Relaxed structures: InBP2

Films of InBP2 with (11-20) faces were cut to different thicknesses. Each has the bulk's composition, and bare surfaces. Indices refer to the conventional cell of the ordered crystal (R3m). The in-plane lattice was held at the bulk's, and all atoms relaxed.

The (11-20) surface of InBP2 (R3m), 9.1 Å film, relaxed in PBEsol:
20
Lattice="6.6083 0 0 -1.9918 5.9599 0 0 0 20.256" pbc="T T F"
P 3.916 2.606 5.973
In 3.099 0.26 6.569
P -1.152 4.978 6.815
B 5.388 3.017 7.12
In 2.344 2.906 8.091
P 2.732 5.323 8.204
P -0.123 2.035 8.432
B 4.596 5.845 8.45
P 3.701 2.313 10.128
B 5.593 2.889 10.128
P -1.184 5.067 10.128
In 1.232 5.818 10.128
P -0.123 2.035 11.824
B 4.596 5.845 11.806
P 2.732 5.323 12.052
In 2.344 2.906 12.165
B 5.388 3.017 13.136
P -1.152 4.978 13.442
In 3.099 0.26 13.687
P 3.916 2.606 14.283
